Relaxed structures: YRh2Zn4

Films of YRh2Zn4 with (100) faces were cut to different thicknesses. Each has the bulk's composition, and bare surfaces. Indices refer to the conventional cell of the ordered crystal (P42/mnm). The in-plane lattice was held at the bulk's, and all atoms relaxed.

YRh2Zn4 (P42/mnm), relaxed in PBEsol:
{"group": "P4_2/mnm", "cell": {"a": 7.356, "c": 4.12}, "sites": [["Rh", "4f", 0.2182, 0.7818, 0.5], ["Y", "2a", 0, 0, 0], ["Zn", "8i", 0.0982, 0.3555, 0.5]]}

The (100) surface of YRh2Zn4 (P42/mnm), 3.7 Å film, relaxed in r2SCAN:
7
Lattice="7.4047 0 0 0 4.1349 0 0 0 16.2114" pbc="T T F"
Zn 6.269 2.067 6.348
Zn 0.513 0 6.887
Rh 5.444 0 7.396
Y 3.702 2.067 8.106
Rh 1.961 0 8.816
Zn 6.891 0 9.325
Zn 1.136 2.067 9.863

The (100) surface of YRh2Zn4 (P42/mnm), 3.7 Å film, relaxed in PBEsol:
7
Lattice="7.3559 0 0 0 4.1202 0 0 0 16.2114" pbc="T T F"
Zn 6.236 2.06 6.389
Zn 0.493 0 6.888
Rh 5.378 0 7.423
Y 3.678 2.06 8.106
Rh 1.978 0 8.788
Zn 6.863 0 9.324
Zn 1.12 2.06 9.823

The (100) surface of YRh2Zn4 (P42/mnm), 7.4 Å film, relaxed in r2SCAN:
14
Lattice="7.4047 0 0 0 4.1349 0 0 0 19.8904" pbc="T T F"
Zn 6.752 2.067 6.485
Rh 5.479 0 6.75
Zn 0.679 0 7.236
Y 4 2.067 8.168
Zn 6.264 0 9.076
Zn 0.603 2.067 9.139
Rh 2.14 0 9.283
Rh 5.843 2.067 10.607
Zn 4.305 0 10.751
Zn 2.562 2.067 10.815
Y 0.297 0 11.723
Zn 4.381 2.067 12.654
Rh 1.776 2.067 13.14
Zn 3.05 0 13.406

The (100) surface of YRh2Zn4 (P42/mnm), 7.4 Å film, relaxed in PBEsol:
14
Lattice="7.3559 0 0 0 4.1202 0 0 0 19.8904" pbc="T T F"
Zn 6.701 2.06 6.542
Rh 5.41 0 6.782
Zn 0.675 0 7.25
Y 3.987 2.06 8.194
Zn 6.224 0 9.089
Zn 0.605 2.06 9.121
Rh 2.145 0 9.281
Rh 5.823 2.06 10.609
Zn 4.283 0 10.769
Zn 2.546 2.06 10.801
Y 0.309 0 11.696
Zn 4.352 2.06 12.641
Rh 1.732 2.06 13.109
Zn 3.023 0 13.348

The (100) surface of YRh2Zn4 (P42/mnm), 11.0 Å film, relaxed in r2SCAN:
21
Lattice="7.4047 0 0 0 4.1349 0 0 0 23.5694" pbc="T T F"
Zn 6.905 2.067 6.516
Rh 5.625 0 6.631
Zn 0.887 0 7.2
Y 4.029 2.067 8.087
Zn 6.389 0 8.931
Zn 0.73 2.067 9.229
Rh 2.222 0 9.332
Rh 5.837 2.067 10.354
Zn 4.408 0 10.685
Zn 2.716 2.067 10.912
Y 0 0 11.785
Zn 4.689 2.067 12.657
Zn 2.997 0 12.884
Rh 1.567 2.067 13.215
Rh 5.183 0 14.237
Zn 6.675 2.067 14.34
Zn 1.016 0 14.638
Y 3.376 2.067 15.482
Zn 6.518 0 16.37
Rh 1.78 0 16.938
Zn 0.499 2.067 17.053

The (100) surface of YRh2Zn4 (P42/mnm), 11.0 Å film, relaxed in PBEsol:
21
Lattice="7.3559 0 0 0 4.1202 0 0 0 23.5694" pbc="T T F"
Zn 6.837 2.06 6.608
Rh 5.534 0 6.676
Zn 0.878 0 7.219
Y 4 2.06 8.119
Zn 6.35 0 8.952
Zn 0.724 2.06 9.226
Rh 2.211 0 9.345
Rh 5.806 2.06 10.366
Zn 4.381 0 10.694
Zn 2.692 2.06 10.916
Y 0 0 11.785
Zn 4.664 2.06 12.654
Zn 2.974 0 12.875
Rh 1.55 2.06 13.203
Rh 5.145 0 14.224
Zn 6.631 2.06 14.343
Zn 1.006 0 14.617
Y 3.356 2.06 15.45
Zn 6.478 0 16.35
Rh 1.822 0 16.894
Zn 0.519 2.06 16.961
